Relaxed structures: GeSb2Te4

One point defect at a time was put into GeSb2Te4: Sb vacancy (site 1 of 2); Te vacancy (next to 3 Ge). The perfect cell has 28 atoms. Its lattice was held, and the atoms relaxed.

A neutral Sb vacancy (site 1 of 2) in GeSb2Te4 (R3m), 28-atom cell, relaxed in r2SCAN+rVV10 (VASP):
{"group": "R3m", "cell": {"a": 8.494, "c": 42.014}, "sites": [["Ge", "3a", 0, 0, 0.5742], ["Ge", "9b", 0.0046, 0.5023, 0.5696], ["Sb", "3a", 0, 0, 0.0035], ["Sb", "9b", 0.0004, 0.5002, 0.9969], ["Sb", "9b", 0.0103, 0.5051, 0.4302], ["Te", "3a", 0, 0, 0.1357], ["Te", "3a", 0, 0, 0.2874], ["Te", "3a", 0, 0, 0.7112], ["Te", "3a", 0, 0, 0.8681], ["Te", "9b", 0.0125, 0.5063, 0.1324], ["Te", "9b", 0.1674, 0.3348, 0.6214], ["Te", "9b", 0.1676, 0.3353, 0.2039], ["Te", "9b", 0.1694, 0.3387, 0.043]]}

A neutral Sb vacancy (site 1 of 2) in GeSb2Te4 (R3m), 28-atom cell, relaxed in rev-vdW-DF2 (VASP):
{"group": "R3m", "cell": {"a": 8.564, "c": 41.217}, "sites": [["Ge", "3a", 0, 0, 0.5732], ["Ge", "9b", 0.0057, 0.5028, 0.568], ["Sb", "3a", 0, 0, 0.004], ["Sb", "9b", 0.0004, 0.5002, 0.997], ["Sb", "9b", 0.0084, 0.5042, 0.4313], ["Te", "3a", 0, 0, 0.138], ["Te", "3a", 0, 0, 0.2865], ["Te", "3a", 0, 0, 0.7117], ["Te", "3a", 0, 0, 0.8646], ["Te", "9b", 0.0148, 0.5074, 0.1349], ["Te", "9b", 0.1677, 0.3354, 0.2015], ["Te", "9b", 0.168, 0.3359, 0.6207], ["Te", "9b", 0.17, 0.34, 0.0446]]}

A neutral Te vacancy (next to 3 Ge) in GeSb2Te4 (R3m), 28-atom cell, relaxed in r2SCAN+rVV10 (VASP):
{"group": "R3m", "cell": {"a": 8.494, "c": 42.014}, "sites": [["Ge", "3a", 0, 0, 0.0725], ["Ge", "9b", 0.1755, 0.3509, 0.4063], ["Sb", "3a", 0, 0, 0.4993], ["Sb", "3a", 0, 0, 0.9279], ["Sb", "9b", 0.1671, 0.3341, 0.2592], ["Sb", "9b", 0.1677, 0.3354, 0.8302], ["Te", "3a", 0, 0, 0.2094], ["Te", "3a", 0, 0, 0.6331], ["Te", "3a", 0, 0, 0.7818], ["Te", "9b", 0.0007, 0.5004, 0.7897], ["Te", "9b", 0.0021, 0.5011, 0.3721], ["Te", "9b", 0.1673, 0.3346, 0.5445], ["Te", "9b", 0.1688, 0.3376, 0.9671]]}
